Relaxed structures: Nb2O5

A uniaxial stress strained Nb2O5 along [110]. Positive strain is tensile. The atoms and the rest of the lattice relaxed, so that the only stress is the imposed one.

Nb2O5 (I4/mmm), relaxed in HSE06:
{"group": "I4/mmm", "cell": {"a": 20.393, "c": 3.786}, "sites": [["Nb", "8i", 0, 0.131, 0], ["Nb", "8i", 0, 0.3999, 0], ["Nb", "16l", 0.1351, 0.2659, 0], ["O", "8h", 0.0696, 0.0696, 0], ["O", "8h", 0.2057, 0.2057, 0], ["O", "8j", 0, 0.1443, 0.5], ["O", "8j", 0, 0.4332, 0.5], ["O", "16l", 0.0682, 0.3472, 0], ["O", "16l", 0.0696, 0.2098, 0], ["O", "16l", 0.1488, 0.2894, 0.5]]}

Nb2O5 (I4/mmm), relaxed in PBEsol:
{"group": "I4/mmm", "cell": {"a": 20.386, "c": 3.801}, "sites": [["Nb", "8i", 0, 0.1316, 0], ["Nb", "8i", 0, 0.4011, 0], ["Nb", "16l", 0.1353, 0.2667, 0], ["O", "8h", 0.0701, 0.0701, 0], ["O", "8h", 0.2063, 0.2063, 0], ["O", "8j", 0, 0.145, 0.5], ["O", "8j", 0, 0.4339, 0.5], ["O", "16l", 0.0688, 0.3478, 0], ["O", "16l", 0.0691, 0.2101, 0], ["O", "16l", 0.1486, 0.29, 0.5]]}

Nb2O5 (I4/mmm), relaxed in r2SCAN+SOC:
{"group": "I4/mmm", "cell": {"a": 20.457, "c": 3.802}, "sites": [["Nb", "8i", 0, 0.1313, 0], ["Nb", "8i", 0, 0.4003, 0], ["Nb", "16l", 0.1351, 0.2662, 0], ["O", "8h", 0.0698, 0.0698, 0], ["O", "8h", 0.2062, 0.2062, 0], ["O", "8j", 0, 0.1446, 0.5], ["O", "8j", 0, 0.4335, 0.5], ["O", "16l", 0.0687, 0.3475, 0], ["O", "16l", 0.0693, 0.2098, 0], ["O", "16l", 0.1487, 0.2896, 0.5]]}

Nb2O5 (I4/mmm), -2% uniaxial strain along [110], relaxed in HSE06:
{"group": "Fmmm", "cell": {"a": 3.807, "b": 28.263, "c": 28.912}, "sites": [["Nb", "16m", 0, 0.0659, 0.0656], ["Nb", "16m", 0, 0.0662, 0.2006], ["Nb", "16m", 0, 0.2013, 0.0652], ["Nb", "16m", 0, 0.2014, 0.1995], ["O", "8h", 0, 0.0683, 0], ["O", "8h", 0, 0.2061, 0], ["O", "8i", 0, 0, 0.0726], ["O", "8i", 0, 0, 0.2062], ["O", "16m", 0, 0.0709, 0.2812], ["O", "16m", 0, 0.0715, 0.1399], ["O", "16m", 0, 0.0724, 0.4288], ["O", "16m", 0, 0.1397, 0.0705], ["O", "16m", 0, 0.1403, 0.2095], ["O", "16m", 0, 0.2078, 0.139], ["O", "16m", 0, 0.2176, 0.2841], ["O", "16m", 0, 0.219, 0.4298]]}

Nb2O5 (I4/mmm), -2% uniaxial strain along [110], relaxed in PBEsol:
{"group": "Fmmm", "cell": {"a": 3.822, "b": 28.253, "c": 28.899}, "sites": [["Nb", "16m", 0, 0.0661, 0.0659], ["Nb", "16m", 0, 0.0665, 0.2011], ["Nb", "16m", 0, 0.2018, 0.0655], ["Nb", "16m", 0, 0.2018, 0.2002], ["O", "8h", 0, 0.0678, 0], ["O", "8h", 0, 0.207, 0], ["O", "8i", 0, 0, 0.0742], ["O", "8i", 0, 0, 0.2067], ["O", "16m", 0, 0.0712, 0.281], ["O", "16m", 0, 0.0721, 0.1398], ["O", "16m", 0, 0.0728, 0.4286], ["O", "16m", 0, 0.1395, 0.0706], ["O", "16m", 0, 0.1402, 0.2104], ["O", "16m", 0, 0.2081, 0.1391], ["O", "16m", 0, 0.2176, 0.2836], ["O", "16m", 0, 0.219, 0.4292]]}

Nb2O5 (I4/mmm), -2% uniaxial strain along [110], relaxed in r2SCAN:
{"group": "Fmmm", "cell": {"a": 3.824, "b": 28.354, "c": 28.996}, "sites": [["Nb", "16m", 0, 0.0659, 0.0657], ["Nb", "16m", 0, 0.0663, 0.2007], ["Nb", "16m", 0, 0.2014, 0.0654], ["Nb", "16m", 0, 0.2015, 0.1998], ["O", "8h", 0, 0.0677, 0], ["O", "8h", 0, 0.2067, 0], ["O", "8i", 0, 0, 0.0737], ["O", "8i", 0, 0, 0.2064], ["O", "16m", 0, 0.0709, 0.2812], ["O", "16m", 0, 0.072, 0.1398], ["O", "16m", 0, 0.0726, 0.4287], ["O", "16m", 0, 0.1395, 0.0704], ["O", "16m", 0, 0.1402, 0.21], ["O", "16m", 0, 0.208, 0.139], ["O", "16m", 0, 0.2176, 0.2839], ["O", "16m", 0, 0.219, 0.4295]]}

Nb2O5 (I4/mmm), -2% uniaxial strain along [110], relaxed in r2SCAN+SOC:
{"group": "Fmmm", "cell": {"a": 3.824, "b": 28.354, "c": 28.997}, "sites": [["Nb", "16m", 0, 0.0659, 0.0657], ["Nb", "16m", 0, 0.0663, 0.2007], ["Nb", "16m", 0, 0.2014, 0.0654], ["Nb", "16m", 0, 0.2015, 0.1998], ["O", "8h", 0, 0.0679, 0], ["O", "8h", 0, 0.2067, 0], ["O", "8i", 0, 0, 0.0735], ["O", "8i", 0, 0, 0.2065], ["O", "16m", 0, 0.071, 0.2812], ["O", "16m", 0, 0.0719, 0.1398], ["O", "16m", 0, 0.0726, 0.4287], ["O", "16m", 0, 0.1395, 0.0705], ["O", "16m", 0, 0.1402, 0.2099], ["O", "16m", 0, 0.208, 0.139], ["O", "16m", 0, 0.2176, 0.2839], ["O", "16m", 0, 0.219, 0.4295]]}

Nb2O5 (I4/mmm), -1% uniaxial strain along [110], relaxed in HSE06:
{"group": "Fmmm", "cell": {"a": 3.797, "b": 28.551, "c": 28.873}, "sites": [["Nb", "16m", 0, 0.0658, 0.0655], ["Nb", "16m", 0, 0.0658, 0.2006], ["Nb", "16m", 0, 0.2008, 0.1998], ["Nb", "16m", 0, 0.2009, 0.0653], ["O", "8h", 0, 0.0693, 0], ["O", "8h", 0, 0.2059, 0], ["O", "8i", 0, 0, 0.0707], ["O", "8i", 0, 0, 0.206], ["O", "16m", 0, 0.0706, 0.281], ["O", "16m", 0, 0.0707, 0.1398], ["O", "16m", 0, 0.0723, 0.4283], ["O", "16m", 0, 0.1397, 0.0704], ["O", "16m", 0, 0.1399, 0.2085], ["O", "16m", 0, 0.2079, 0.1393], ["O", "16m", 0, 0.2172, 0.2838], ["O", "16m", 0, 0.2191, 0.4298]]}

Nb2O5 (I4/mmm), -1% uniaxial strain along [110], relaxed in PBEsol:
{"group": "Fmmm", "cell": {"a": 3.812, "b": 28.542, "c": 28.862}, "sites": [["Nb", "16m", 0, 0.066, 0.0659], ["Nb", "16m", 0, 0.0661, 0.2011], ["Nb", "16m", 0, 0.2013, 0.2004], ["Nb", "16m", 0, 0.2014, 0.0657], ["O", "8h", 0, 0.0695, 0], ["O", "8h", 0, 0.2065, 0], ["O", "8i", 0, 0, 0.0715], ["O", "8i", 0, 0, 0.2067], ["O", "16m", 0, 0.071, 0.2809], ["O", "16m", 0, 0.0711, 0.1397], ["O", "16m", 0, 0.0727, 0.428], ["O", "16m", 0, 0.1396, 0.0708], ["O", "16m", 0, 0.1399, 0.2091], ["O", "16m", 0, 0.2084, 0.1393], ["O", "16m", 0, 0.2173, 0.2833], ["O", "16m", 0, 0.2192, 0.4293]]}

Nb2O5 (I4/mmm), -1% uniaxial strain along [110], relaxed in r2SCAN:
{"group": "Fmmm", "cell": {"a": 3.813, "b": 28.643, "c": 28.963}, "sites": [["Nb", "16m", 0, 0.0659, 0.0657], ["Nb", "16m", 0, 0.0659, 0.2007], ["Nb", "16m", 0, 0.2009, 0.2], ["Nb", "16m", 0, 0.201, 0.0655], ["O", "8h", 0, 0.0693, 0], ["O", "8h", 0, 0.2063, 0], ["O", "8i", 0, 0, 0.0712], ["O", "8i", 0, 0, 0.2064], ["O", "16m", 0, 0.0707, 0.281], ["O", "16m", 0, 0.0709, 0.1397], ["O", "16m", 0, 0.0725, 0.4281], ["O", "16m", 0, 0.1396, 0.0706], ["O", "16m", 0, 0.1398, 0.2089], ["O", "16m", 0, 0.2082, 0.1393], ["O", "16m", 0, 0.2172, 0.2836], ["O", "16m", 0, 0.2191, 0.4296]]}

Nb2O5 (I4/mmm), -1% uniaxial strain along [110], relaxed in r2SCAN+SOC:
{"group": "Fmmm", "cell": {"a": 3.813, "b": 28.643, "c": 28.962}, "sites": [["Nb", "16m", 0, 0.0659, 0.0657], ["Nb", "16m", 0, 0.0659, 0.2007], ["Nb", "16m", 0, 0.2009, 0.2], ["Nb", "16m", 0, 0.2011, 0.0655], ["O", "8h", 0, 0.0694, 0], ["O", "8h", 0, 0.2063, 0], ["O", "8i", 0, 0, 0.0711], ["O", "8i", 0, 0, 0.2064], ["O", "16m", 0, 0.0708, 0.281], ["O", "16m", 0, 0.0709, 0.1397], ["O", "16m", 0, 0.0725, 0.4281], ["O", "16m", 0, 0.1396, 0.0705], ["O", "16m", 0, 0.1398, 0.2089], ["O", "16m", 0, 0.2082, 0.1392], ["O", "16m", 0, 0.2172, 0.2836], ["O", "16m", 0, 0.2191, 0.4296]]}

Nb2O5 (I4/mmm), +1% uniaxial strain along [110], relaxed in HSE06:
{"group": "Fmmm", "cell": {"a": 3.775, "b": 28.81, "c": 29.128}, "sites": [["Nb", "16m", 0, 0.0655, 0.2], ["Nb", "16m", 0, 0.0655, 0.0652], ["Nb", "16m", 0, 0.2002, 0.199], ["Nb", "16m", 0, 0.2004, 0.065], ["O", "8h", 0, 0.0688, 0], ["O", "8h", 0, 0.2054, 0], ["O", "8i", 0, 0, 0.0696], ["O", "8i", 0, 0, 0.2054], ["O", "16m", 0, 0.0699, 0.1396], ["O", "16m", 0, 0.0704, 0.281], ["O", "16m", 0, 0.0724, 0.428], ["O", "16m", 0, 0.1396, 0.0695], ["O", "16m", 0, 0.1397, 0.2075], ["O", "16m", 0, 0.207, 0.1389], ["O", "16m", 0, 0.2171, 0.2842], ["O", "16m", 0, 0.2192, 0.4301]]}

Nb2O5 (I4/mmm), +1% uniaxial strain along [110], relaxed in PBEsol:
{"group": "Fmmm", "cell": {"a": 3.79, "b": 28.803, "c": 29.118}, "sites": [["Nb", "16m", 0, 0.0658, 0.2005], ["Nb", "16m", 0, 0.0658, 0.0655], ["Nb", "16m", 0, 0.2007, 0.1997], ["Nb", "16m", 0, 0.2009, 0.0653], ["O", "8h", 0, 0.0692, 0], ["O", "8h", 0, 0.206, 0], ["O", "8i", 0, 0, 0.0702], ["O", "8i", 0, 0, 0.2061], ["O", "16m", 0, 0.0702, 0.1396], ["O", "16m", 0, 0.0708, 0.2807], ["O", "16m", 0, 0.0728, 0.4277], ["O", "16m", 0, 0.1395, 0.07], ["O", "16m", 0, 0.1397, 0.208], ["O", "16m", 0, 0.2076, 0.139], ["O", "16m", 0, 0.2173, 0.2836], ["O", "16m", 0, 0.2194, 0.4296]]}

Nb2O5 (I4/mmm), +1% uniaxial strain along [110], relaxed in r2SCAN:
{"group": "Fmmm", "cell": {"a": 3.791, "b": 28.901, "c": 29.222}, "sites": [["Nb", "16m", 0, 0.0656, 0.2002], ["Nb", "16m", 0, 0.0656, 0.0653], ["Nb", "16m", 0, 0.2003, 0.1993], ["Nb", "16m", 0, 0.2006, 0.0651], ["O", "8h", 0, 0.069, 0], ["O", "8h", 0, 0.2057, 0], ["O", "8i", 0, 0, 0.0698], ["O", "8i", 0, 0, 0.2059], ["O", "16m", 0, 0.07, 0.1395], ["O", "16m", 0, 0.0706, 0.2809], ["O", "16m", 0, 0.0726, 0.4278], ["O", "16m", 0, 0.1395, 0.0698], ["O", "16m", 0, 0.1396, 0.2078], ["O", "16m", 0, 0.2074, 0.1389], ["O", "16m", 0, 0.2171, 0.2839], ["O", "16m", 0, 0.2193, 0.4299]]}

Nb2O5 (I4/mmm), +1% uniaxial strain along [110], relaxed in r2SCAN+SOC:
{"group": "Fmmm", "cell": {"a": 3.791, "b": 28.902, "c": 29.222}, "sites": [["Nb", "16m", 0, 0.0656, 0.2002], ["Nb", "16m", 0, 0.0656, 0.0654], ["Nb", "16m", 0, 0.2003, 0.1993], ["Nb", "16m", 0, 0.2005, 0.0651], ["O", "8h", 0, 0.069, 0], ["O", "8h", 0, 0.2058, 0], ["O", "8i", 0, 0, 0.0699], ["O", "8i", 0, 0, 0.2059], ["O", "16m", 0, 0.07, 0.1395], ["O", "16m", 0, 0.0705, 0.2809], ["O", "16m", 0, 0.0726, 0.4278], ["O", "16m", 0, 0.1394, 0.0697], ["O", "16m", 0, 0.1396, 0.2079], ["O", "16m", 0, 0.2074, 0.1389], ["O", "16m", 0, 0.2171, 0.2839], ["O", "16m", 0, 0.2193, 0.4299]]}

Nb2O5 (I4/mmm), +2% uniaxial strain along [110], relaxed in HSE06:
{"group": "Fmmm", "cell": {"a": 3.765, "b": 28.782, "c": 29.416}, "sites": [["Nb", "16m", 0, 0.0655, 0.0648], ["Nb", "16m", 0, 0.0655, 0.1994], ["Nb", "16m", 0, 0.2003, 0.0645], ["Nb", "16m", 0, 0.2004, 0.1977], ["O", "8h", 0, 0.0682, 0], ["O", "8h", 0, 0.2052, 0], ["O", "8i", 0, 0, 0.0695], ["O", "8i", 0, 0, 0.2051], ["O", "16m", 0, 0.0697, 0.1395], ["O", "16m", 0, 0.0705, 0.2813], ["O", "16m", 0, 0.0726, 0.4281], ["O", "16m", 0, 0.1394, 0.0689], ["O", "16m", 0, 0.14, 0.2071], ["O", "16m", 0, 0.2064, 0.138], ["O", "16m", 0, 0.2176, 0.2855], ["O", "16m", 0, 0.2193, 0.4305]]}

Nb2O5 (I4/mmm), +2% uniaxial strain along [110], relaxed in PBEsol:
{"group": "Fmmm", "cell": {"a": 3.779, "b": 28.778, "c": 29.406}, "sites": [["Nb", "16m", 0, 0.0658, 0.0652], ["Nb", "16m", 0, 0.0658, 0.2], ["Nb", "16m", 0, 0.2008, 0.0649], ["Nb", "16m", 0, 0.2009, 0.1986], ["O", "8h", 0, 0.0685, 0], ["O", "8h", 0, 0.2058, 0], ["O", "8i", 0, 0, 0.0701], ["O", "8i", 0, 0, 0.2058], ["O", "16m", 0, 0.07, 0.1395], ["O", "16m", 0, 0.0708, 0.2808], ["O", "16m", 0, 0.073, 0.4278], ["O", "16m", 0, 0.1394, 0.0694], ["O", "16m", 0, 0.1399, 0.2077], ["O", "16m", 0, 0.207, 0.1383], ["O", "16m", 0, 0.2177, 0.2846], ["O", "16m", 0, 0.2195, 0.43]]}

Nb2O5 (I4/mmm), +2% uniaxial strain along [110], relaxed in r2SCAN:
{"group": "Fmmm", "cell": {"a": 3.781, "b": 28.874, "c": 29.511}, "sites": [["Nb", "16m", 0, 0.0656, 0.065], ["Nb", "16m", 0, 0.0656, 0.1996], ["Nb", "16m", 0, 0.2005, 0.0647], ["Nb", "16m", 0, 0.2005, 0.1982], ["O", "8h", 0, 0.0685, 0], ["O", "8h", 0, 0.2055, 0], ["O", "8i", 0, 0, 0.0697], ["O", "8i", 0, 0, 0.2056], ["O", "16m", 0, 0.0698, 0.1394], ["O", "16m", 0, 0.0706, 0.2811], ["O", "16m", 0, 0.0728, 0.4279], ["O", "16m", 0, 0.1393, 0.0692], ["O", "16m", 0, 0.1399, 0.2075], ["O", "16m", 0, 0.2068, 0.1382], ["O", "16m", 0, 0.2176, 0.2849], ["O", "16m", 0, 0.2194, 0.4303]]}

Nb2O5 (I4/mmm), +2% uniaxial strain along [110], relaxed in r2SCAN+SOC:
{"group": "Fmmm", "cell": {"a": 3.781, "b": 28.875, "c": 29.511}, "sites": [["Nb", "16m", 0, 0.0656, 0.065], ["Nb", "16m", 0, 0.0656, 0.1996], ["Nb", "16m", 0, 0.2005, 0.0647], ["Nb", "16m", 0, 0.2005, 0.1982], ["O", "8h", 0, 0.0683, 0], ["O", "8h", 0, 0.2056, 0], ["O", "8i", 0, 0, 0.0698], ["O", "8i", 0, 0, 0.2056], ["O", "16m", 0, 0.0698, 0.1394], ["O", "16m", 0, 0.0706, 0.2811], ["O", "16m", 0, 0.0728, 0.4279], ["O", "16m", 0, 0.1393, 0.0691], ["O", "16m", 0, 0.1399, 0.2075], ["O", "16m", 0, 0.2067, 0.1382], ["O", "16m", 0, 0.2176, 0.285], ["O", "16m", 0, 0.2194, 0.4303]]}

Nb2O5 (I4/mmm), +2% uniaxial strain along [110], other dimensions held, relaxed in HSE06:
{"group": "Fmmm", "cell": {"a": 3.786, "b": 28.839, "c": 29.416}, "sites": [["Nb", "16m", 0, 0.0655, 0.0649], ["Nb", "16m", 0, 0.0655, 0.1996], ["Nb", "16m", 0, 0.2004, 0.0645], ["Nb", "16m", 0, 0.2005, 0.1979], ["O", "8h", 0, 0.0684, 0], ["O", "8h", 0, 0.2052, 0], ["O", "8i", 0, 0, 0.0693], ["O", "8i", 0, 0, 0.2051], ["O", "16m", 0, 0.0697, 0.1397], ["O", "16m", 0, 0.0703, 0.2813], ["O", "16m", 0, 0.0722, 0.4285], ["O", "16m", 0, 0.1396, 0.069], ["O", "16m", 0, 0.1401, 0.207], ["O", "16m", 0, 0.2066, 0.1382], ["O", "16m", 0, 0.2175, 0.2854], ["O", "16m", 0, 0.2192, 0.4306]]}

Nb2O5 (I4/mmm), +2% uniaxial strain along [110], other dimensions held, relaxed in PBEsol:
{"group": "Fmmm", "cell": {"a": 3.801, "b": 28.83, "c": 29.406}, "sites": [["Nb", "16m", 0, 0.0658, 0.0652], ["Nb", "16m", 0, 0.0658, 0.2002], ["Nb", "16m", 0, 0.2009, 0.0649], ["Nb", "16m", 0, 0.201, 0.1988], ["O", "8h", 0, 0.0685, 0], ["O", "8h", 0, 0.2057, 0], ["O", "8i", 0, 0, 0.0701], ["O", "8i", 0, 0, 0.206], ["O", "16m", 0, 0.0699, 0.1396], ["O", "16m", 0, 0.0707, 0.2809], ["O", "16m", 0, 0.0727, 0.4282], ["O", "16m", 0, 0.1395, 0.0696], ["O", "16m", 0, 0.14, 0.2076], ["O", "16m", 0, 0.2072, 0.1385], ["O", "16m", 0, 0.2176, 0.2846], ["O", "16m", 0, 0.2194, 0.4301]]}

Nb2O5 (I4/mmm), +2% uniaxial strain along [110], other dimensions held, relaxed in r2SCAN:
{"group": "Fmmm", "cell": {"a": 3.802, "b": 28.933, "c": 29.511}, "sites": [["Nb", "16m", 0, 0.0656, 0.065], ["Nb", "16m", 0, 0.0656, 0.1998], ["Nb", "16m", 0, 0.2006, 0.0647], ["Nb", "16m", 0, 0.2006, 0.1984], ["O", "8h", 0, 0.0685, 0], ["O", "8h", 0, 0.2056, 0], ["O", "8i", 0, 0, 0.0697], ["O", "8i", 0, 0, 0.2056], ["O", "16m", 0, 0.0698, 0.1396], ["O", "16m", 0, 0.0705, 0.2812], ["O", "16m", 0, 0.0724, 0.4283], ["O", "16m", 0, 0.1395, 0.0692], ["O", "16m", 0, 0.1399, 0.2075], ["O", "16m", 0, 0.2069, 0.1384], ["O", "16m", 0, 0.2175, 0.2849], ["O", "16m", 0, 0.2193, 0.4304]]}

Nb2O5 (I4/mmm), +2% uniaxial strain along [110], other dimensions held, relaxed in r2SCAN+SOC:
{"group": "Fmmm", "cell": {"a": 3.802, "b": 28.933, "c": 29.511}, "sites": [["Nb", "16m", 0, 0.0656, 0.065], ["Nb", "16m", 0, 0.0656, 0.1998], ["Nb", "16m", 0, 0.2006, 0.0647], ["Nb", "16m", 0, 0.2006, 0.1984], ["O", "8h", 0, 0.0685, 0], ["O", "8h", 0, 0.2056, 0], ["O", "8i", 0, 0, 0.0696], ["O", "8i", 0, 0, 0.2056], ["O", "16m", 0, 0.0698, 0.1396], ["O", "16m", 0, 0.0705, 0.2812], ["O", "16m", 0, 0.0724, 0.4283], ["O", "16m", 0, 0.1395, 0.0692], ["O", "16m", 0, 0.1399, 0.2075], ["O", "16m", 0, 0.2069, 0.1384], ["O", "16m", 0, 0.2175, 0.2849], ["O", "16m", 0, 0.2193, 0.4304]]}
